Crystal record: Ta9Sn2Pb (C2/m)

Ta9Sn2Pb was modelled from Ta3Sn (P4/mmm) by replacing 33.3% of the Sn by Pb in an ordered pattern.

How was it computed?
The geometry is from PBEsol (420 eV cutoff) under symmetry constraints. Values from the hybrid HSE06 and r2SCAN follow a separate relaxation.

Computing times, on virtual CPUs of a shared AMD EPYC server
Method | k-points | One run
PBEsol | 8×8×6 | 2 min on 1 CPU
r2SCAN | 8×8×6 | 62 s on 2 CPUs
HSE06 | 8×8×6 | 64 s on 16 CPUs
One run is the wall time to compute the 12-atom cell from scratch, at fixed geometry with those k-points, plus any analysis of its bands, orbitals and charges, which differs between methods.

HSE06 tends to make a metal's bands too wide and its moments too large, so a GGA is often nearer to measurement. The density of states is a broadened average over interpolated bands, and can be 20% or more from the value at the Fermi level itself. The k-mesh alone changes the proportions of a cell here by 3.0%, so axial ratios and single lattice constants are uncertain by about that much.

Where are the atoms?
data_Ta9Sn2Pb
_symmetry_space_group_name_H-M 'C2/m'
_symmetry_Int_Tables_number 12
_cell_length_a 9.779
_cell_length_b 6.207
_cell_length_c 7.385
_cell_angle_alpha 90
_cell_angle_beta 100.78
_cell_angle_gamma 90
loop_
_atom_site_label
_atom_site_fract_x
_atom_site_fract_y
_atom_site_fract_z
Pb1 0 0.5 0
Sn1 0.1651 0 0.6701
Ta1 0 0 0
Ta2 0.336 0 0.3342
Ta3 0.0874 0.2474 0.3371
Ta4 0.25 0.25 0

What does the calculation predict?
Property | PBEsol | HSE06 | r2SCAN
Formation energy (eV/atom) | 0.079 | 0.016 | 0.072
Volume per atom (Å³) | 18.35 | 18.67 | 18.70
Bulk modulus (GPa) | n/a | n/a | 186
Density of states within 0.4 eV of E_F (states/eV per atom) | 0.70 | 0.58 | 0.67
Shear modulus (GPa) | n/a | n/a | 49

It has no band gap in PBEsol, and the states at the Fermi level are mainly Ta d. It has none in HSE06 either. The machine-learned potential SevenNet-0 has no result, as it relaxes the crystal to another structure.

What is known of its stability?
At 0 K, PBEsol finds a vibration that is very soft or unstable, though r2SCAN finds no imaginary vibration at the zone centre. In PBEsol it is unstable against its elements.